Computed properties of Ti3NiPd2Ge2Si (Amm2)

Ti3NiPd2Ge2Si was built from Ti3Pd3Ge2Si (P-62m) by replacing 33.3% of the Pd by Pt in an ordered pattern, then replacing Pt by Ni.

r2SCAN: meta-GGA DFT (VASP), gave the structure
PBEsol: plane-wave DFT (VASP), relaxed for itself
LDA: plane-wave DFT (GPAW), relaxed for itself

Computing times, on virtual CPUs of a shared Intel Xeon server
Method | k-points | One run
r2SCAN (VASP) | 6×6×9 | not given
PBEsol (VASP) | 6×6×9 | not given
LDA (GPAW) | 6×6×9 | 1.8 min on 8 CPUs
One run is the wall time to compute the 9-atom cell from scratch, at fixed geometry with those k-points, plus any analysis of its bands, orbitals and charges, which differs between methods.

The properties listed below are for a state with no moment on Ni. Optical values are for the mean permittivity over polarisations, from direct transitions, broadened by 0.1 eV or more, and lack excitons, local fields and phonons. They have a k-mesh of their own (8×8×12), which can leave them a few per cent off. Free electrons have Gaussian fillings of 0.2 eV here, and an assumed damping of 0.1 eV. In tests on known metals, the reflectance of orange or red light was typically 5 points off, but up to 30 in coloured ones such as copper and gold. In tests on known crystals, the index and extinction at 193 nm were typically 0.1 off, and at times 0.6. The density of states is a broadened average over interpolated bands, and can be 20% or more from the value at the Fermi level itself.

The crystal is orthorhombic (Amm2). Its primitive cell in JSON:
{"lattice_angstrom": [[6.3567, 0.0, 0.0], [-3.1783, 0.0, 5.6277], [0.0, -3.6845, 0.0]], "species": ["Si", "Ti", "Ti", "Ti", "Ge", "Ge", "Ni", "Pd", "Pd"], "fractional": [[0.9788, 0.0, 0.0], [0.4208, 0.0, 0.0], [0.5894, 0.587, 0.0], [0.0024, 0.413, 0.0], [0.3465, 0.6769, 0.5], [0.6696, 0.3231, 0.5], [0.7506, 0.0, 0.5], [0.2461, 0.2503, 0.5], [0.9957, 0.7497, 0.5]]}

Property | Method and value
Formation energy (eV/atom) | r2SCAN gives −0.753, PBEsol gives −0.794, LDA gives −0.807
Volume per atom (Å³) | r2SCAN gives 14.65, PBEsol gives 14.37, LDA gives 14.00
Reflectance at 589 nm (%) | r2SCAN gives 46.6, PBEsol gives 48.6
Refractive index at 589 nm | r2SCAN gives 3.45, PBEsol gives 3.59
Extinction coefficient at 193 nm | r2SCAN gives 2.12, PBEsol gives 2.22
Density of states at E_F (states/eV per atom) | r2SCAN gives 0.52, PBEsol gives 0.59, LDA gives 0.58

It has no band gap in r2SCAN.